Relaxed structures: FeAs4

Films of FeAs4 with (001) faces were cut to different thicknesses. Each has the bulk's composition, and bare surfaces. The in-plane lattice was held at the bulk's, and all atoms relaxed.

The (001) surface of FeAs4 (C2/c), 8.9 Å film, relaxed in PBEsol (GPAW) (doubtful):
15
Lattice="6.1641 0 0 -2.4254 4.9009 0 0 0 20.1859" pbc="T T F"
As -0.366 3.251 6.717
As 2.483 4.49 6.659
As 3.877 1.75 7.37
Fe 1.651 2.512 7.534
As 0.908 0.301 7.717
As 4.822 1.672 9.644
As 1.579 3.11 9.664
Fe 0.827 0.968 10.093
As 2.986 0.267 10.522
As 3.809 3.718 10.542
As 0.346 1.438 12.469
Fe 2.554 0.688 12.652
As 3.298 2.92 12.816
As 4.631 0.149 13.527
As -0.507 3.536 13.469

The (001) surface of FeAs4 (C2/c), 14.8 Å film, relaxed in PBEsol (GPAW) (doubtful):
25
Lattice="6.1641 0 0 -2.4254 4.9009 0 0 0 26.1004" pbc="T T F"
As -0.649 3.084 6.71
As 2.183 4.345 6.665
As 3.588 1.605 7.4
Fe 1.366 2.373 7.597
As 0.642 0.154 7.679
As 4.58 1.483 9.647
As 1.304 3.013 9.714
Fe 0.605 0.818 10.006
As 3.614 3.572 10.475
As 2.765 0.185 10.702
As 0.637 1.16 12.395
As 3.492 2.721 12.796
Fe 2.815 0.539 13.05
As -0.286 3.257 13.305
As 2.568 4.818 13.706
As 2.866 0.893 15.399
As -0.409 2.406 15.625
Fe 5.026 0.259 16.095
As 1.901 2.965 16.387
As -1.374 4.496 16.453
As 4.988 0.923 18.422
Fe 1.839 3.606 18.503
As -0.383 4.374 18.701
As 1.022 1.634 19.436
As 3.854 2.895 19.391

The (001) surface of FeAs4 (C2/c), 20.7 Å film, relaxed in PBEsol (GPAW) (doubtful):
35
Lattice="6.1641 0 0 -2.4254 4.9009 0 0 0 32.015" pbc="T T F"
As -0.537 3.14 6.718
As 2.296 4.398 6.663
As 3.699 1.658 7.401
Fe 1.479 2.43 7.604
As 0.756 0.21 7.681
As 4.693 1.536 9.648
As 1.42 3.074 9.719
Fe 0.72 0.878 10.005
As 3.737 3.626 10.474
As 2.875 0.246 10.711
As 0.74 1.226 12.385
As 3.606 2.79 12.806
Fe 2.914 0.61 13.068
As -0.165 3.321 13.32
As 2.673 4.885 13.679
As 3 1.004 15.437
As -0.226 2.433 15.629
Fe 5.178 0.294 16.007
As -1.25 4.503 16.386
As 1.995 3.034 16.578
As 4.883 0.42 18.336
As -0.508 4.013 18.695
Fe 1.63 3.205 18.947
As 3.783 2.432 19.209
As 0.801 1.102 19.63
As 1.317 3.394 21.304
As 4.527 2.03 21.541
Fe 0.512 1.297 22.01
As 2.683 0.522 22.296
As 3.446 4.057 22.367
As 0.003 1.731 24.334
Fe 2.207 0.959 24.411
As 2.939 3.193 24.614
As -0.877 3.827 25.297
As 4.267 0.415 25.352
